Relaxed structures: Ti8Al4CN3

In Ti8Al4CN3, every Ti atom was replaced by Zr or Hf. Each began in the structure of Ti8Al4CN3, and the atoms and the lattice relaxed within its symmetry.

Zr8Al4CN3 (P-3m1), held on the lattice of Ti8Al4CN3, relaxed in r2SCAN (VASP):
{"group": "P-3m1", "cell": {"a": 3.001, "c": 27.264}, "sites": [["Al", "2d", "1/3", "2/3", 0.3737], ["Al", "2d", "1/3", "2/3", 0.8755], ["C", "1b", 0, 0, 0.5], ["N", "1a", 0, 0, 0], ["N", "2c", 0, 0, 0.249], ["Zr", "2d", "1/3", "2/3", 0.0468], ["Zr", "2d", "1/3", "2/3", 0.2023], ["Zr", "2d", "1/3", "2/3", 0.5473], ["Zr", "2d", "1/3", "2/3", 0.7044]]}

Zr8Al4CN3 (P-3m1), held on the lattice of Ti8Al4CN3, relaxed in PBEsol (VASP):
{"group": "P-3m1", "cell": {"a": 2.985, "c": 27.102}, "sites": [["Al", "2d", "1/3", "2/3", 0.3737], ["Al", "2d", "1/3", "2/3", 0.8755], ["C", "1b", 0, 0, 0.5], ["N", "1a", 0, 0, 0], ["N", "2c", 0, 0, 0.249], ["Zr", "2d", "1/3", "2/3", 0.0464], ["Zr", "2d", "1/3", "2/3", 0.2026], ["Zr", "2d", "1/3", "2/3", 0.5473], ["Zr", "2d", "1/3", "2/3", 0.7046]]}
